Relaxed structures: NiMnSb

Films of NiMnSb with (110) faces were cut to different thicknesses. Each has the bulk's composition, and bare surfaces. The in-plane lattice was held at the bulk's, and all atoms relaxed.

The (110) surface of NiMnSb (F-43m), 4.2 Å film, spin-polarized, relaxed in PBE (GPAW):
6
Lattice="5.9014 0 0 0 4.1729 0 0 0 15.0865" pbc="T T F"
Sb 4.411 0 6.368
Ni 2.912 2.086 6.622
Mn 1.529 0 6.684
Mn 4.48 2.086 8.402
Ni 5.863 0 8.464
Sb 1.461 2.086 8.718

The (110) surface of NiMnSb (F-43m), 6.3 Å film, spin-polarized, relaxed in PBE (GPAW):
9
Lattice="5.9014 0 0 0 4.1729 0 0 0 17.173" pbc="T T F"
Sb 4.462 0 6.384
Mn 1.533 0 6.614
Ni 2.957 2.086 6.63
Ni 5.841 0 8.586
Sb 1.379 2.086 8.586
Mn 4.383 2.086 8.586
Ni 2.957 2.086 10.543
Mn 1.533 0 10.559
Sb 4.462 0 10.789

The (110) surface of NiMnSb (F-43m), 8.3 Å film, spin-polarized, relaxed in PBE (GPAW):
12
Lattice="5.9014 0 0 0 4.1729 0 0 0 19.2594" pbc="T T F"
Sb 4.473 0 6.386
Mn 1.539 0 6.612
Ni 2.975 2.086 6.641
Ni 5.859 0 8.591
Sb 1.413 2.086 8.609
Mn 4.395 2.086 8.572
Mn 1.445 0 10.688
Sb 4.364 0 10.651
Ni 2.909 2.086 10.669
Ni 0.025 0 12.618
Mn 4.489 2.086 12.647
Sb 1.523 2.086 12.873

The (110) surface of NiMnSb (F-43m), 10.4 Å film, spin-polarized, relaxed in PBE (GPAW):
15
Lattice="5.9014 0 0 0 4.1729 0 0 0 21.3459" pbc="T T F"
Sb 4.484 0 6.386
Mn 1.551 0 6.613
Ni 2.978 2.086 6.631
Ni 5.87 0 8.603
Sb 1.424 2.086 8.598
Mn 4.403 2.086 8.563
Mn 1.447 0 10.673
Sb 4.386 0 10.673
Ni 2.908 2.086 10.673
Ni 5.87 0 12.743
Sb 1.424 2.086 12.748
Mn 4.403 2.086 12.783
Mn 1.551 0 14.733
Ni 2.978 2.086 14.715
Sb 4.484 0 14.96
